Relaxed structures: RuCoNi

Biaxial strain was applied to RuCoNi in the (0001) plane. Positive strain is tensile. The atoms and the rest of the lattice relaxed, so that the only stress is the imposed one.

RuCoNi (P3m1), +1% biaxial strain in the (0001) plane, spin-polarized, relaxed in PBEsol (VASP):
{"group": "P3m1", "cell": {"a": 2.582, "c": 6.077}, "sites": [["Co", "1a", 0, 0, 0.6696], ["Ni", "1b", "1/3", "2/3", 0.9931], ["Ru", "1c", "2/3", "1/3", 0.3373]]}

RuCoNi (P3m1), +2% biaxial strain in the (0001) plane, spin-polarized, relaxed in PBEsol (VASP):
{"group": "P3m1", "cell": {"a": 2.608, "c": 6.043}, "sites": [["Co", "1a", 0, 0, 0.6696], ["Ni", "1b", "1/3", "2/3", 0.9931], ["Ru", "1c", "2/3", "1/3", 0.3372]]}

RuCoNi (P3m1), +3% biaxial strain in the (0001) plane, spin-polarized, relaxed in PBEsol (VASP):
{"group": "P3m1", "cell": {"a": 2.634, "c": 6.009}, "sites": [["Co", "1a", 0, 0, 0.6697], ["Ni", "1b", "1/3", "2/3", 0.9932], ["Ru", "1c", "2/3", "1/3", 0.3372]]}

RuCoNi (P3m1), +3% biaxial strain in the (0001) plane, other dimensions held, spin-polarized, relaxed in PBEsol (VASP):
{"group": "P3m1", "cell": {"a": 2.634, "c": 6.112}, "sites": [["Co", "1a", 0, 0, 0.6689], ["Ni", "1b", "1/3", "2/3", 0.9938], ["Ru", "1c", "2/3", "1/3", 0.3373]]}
